Computed properties of ZrTaHf6 (Amm2)

ZrTaHf6 was built from ZrTaNb6 (Amm2) by replacing Nb by Hf.

Structure relaxed by r2SCAN in our DFT code. Relaxed separately: the hybrid HSE06 (our DFT code), PBEsol (our DFT code) and the machine-learned potential MACE-MPA-0.

Computing times, on virtual CPUs of a shared AMD EPYC server
Method | k-points | One run
r2SCAN (our DFT code) | 8×7×7 | 3.1 min on 1 CPU
r2SCAN (VASP) | 8×7×7 | not given
PBEsol (our DFT code) | 8×7×7 | 1.9 min on 1 CPU
OFR2 (VASP) | 8×7×7 | not given
r2SCAN+SOC (our DFT code) | 8×7×7 | 2.4 min on 4 CPUs
HSE06 (our DFT code) | 7×6×6 | 2.8 min on 8 CPUs
HSEsol (our DFT code) | 7×6×6 | 3 min on 8 CPUs
MACE-MPA-0 | n/a | under 1 s on 1 CPU
One run is the wall time to compute the 8-atom cell from scratch, at fixed geometry with those k-points, plus any analysis of its bands, orbitals and charges, which differs between methods.

A machine-learned potential finds that this structure, once disturbed, distorts and gains at least 16 meV per atom. HSE06 tends to make a metal's bands too wide and its moments too large, so a GGA is often nearer to measurement. The density of states is a broadened average over interpolated bands, and can be 20% or more from the value at the Fermi level itself.

Property | r2SCAN | HSE06 | PBEsol | MACE-MPA-0
Formation energy (eV/atom) | 0.102 | 0.124 | 0.087 | 0.097
Volume per atom (Å³) | 21.88 | 22.20 | 21.16 | 22.07
Bulk modulus (GPa) | 112 | n/a | 117 | n/a
Density of states at E_F (states/eV per atom) | 0.87 | 0.64 | 0.97 | n/a
Shear modulus (GPa) | 38 | n/a | 35 | n/a
Debye temperature from elasticity (K) | 207 | n/a | 197 | n/a
Highest phonon at Γ (cm⁻¹) | n/a | n/a | 175 | 135

It has no band gap in r2SCAN. It has none in HSE06 or HSEsol either.

At 0 K, PBEsol finds no imaginary vibration at the zone centre, though MACE-MPA-0 finds it unstable, with imaginary vibration at the zone centre (down to 32i cm⁻¹). In r2SCAN it is unstable against its elements.

The crystal is orthorhombic (Amm2). Its primitive cell in POSCAR format:
ZrTaHf6
1.0
4.7027 0 0
0 3.9364 4.7275
0 -3.9364 4.7275
Zr Hf Ta
1 6 1
Direct
0 0.0118 0.0118
0 0.4574 0.4574
0.5 0.2479 0.2479
0 0.9572 0.5275
0 0.5275 0.9572
0.5 0.2977 0.7373
0.5 0.7373 0.2977
0.5 0.8013 0.8013